Relaxed structures: ZrAuF6

In ZrAuF6, every Au atom was replaced by Cu or Ag. Each began in the structure of ZrAuF6, and the atoms and the lattice relaxed within its symmetry.

ZrCuF6 (Fm-3m), spin-polarized, unstable to distortion according to a learned potential, relaxed in r2SCAN (VASP) (doubtful):
{"group": "Fm-3m", "cell": {"a": 8.024}, "sites": [["Cu", "4a", 0, 0, 0], ["F", "24e", 0, 0, 0.2491], ["Zr", "4b", 0, 0, 0.5]]}

ZrCuF6 (Fm-3m), spin-polarized, unstable to distortion according to a learned potential, relaxed in PBEsol (GPAW):
{"group": "Fm-3m", "cell": {"a": 8.013}, "sites": [["Cu", "4a", 0, 0, 0], ["F", "24e", 0, 0, 0.2506], ["Zr", "4b", 0, 0, 0.5]]}

ZrAgF6 (Fm-3m), unstable to distortion according to a learned potential, relaxed in PBEsol (GPAW):
{"group": "Fm-3m", "cell": {"a": 8.381}, "sites": [["Ag", "4a", 0, 0, 0], ["F", "24e", 0, 0, 0.2617], ["Zr", "4b", 0, 0, 0.5]]}

ZrCuF6 (Fm-3m), held on the lattice of ZrAuF6, spin-polarized, relaxed in r2SCAN (VASP):
{"group": "Fm-3m", "cell": {"a": 8.52}, "sites": [["Cu", "4a", 0, 0, 0], ["F", "24e", 0, 0, 0.2567], ["Zr", "4b", 0, 0, 0.5]]}

ZrCuF6 (Fm-3m), held on the lattice of ZrAuF6, spin-polarized, relaxed in PBEsol (GPAW):
{"group": "Fm-3m", "cell": {"a": 8.498}, "sites": [["Cu", "4a", 0, 0, 0], ["F", "24e", 0, 0, 0.2582], ["Zr", "4b", 0, 0, 0.5]]}
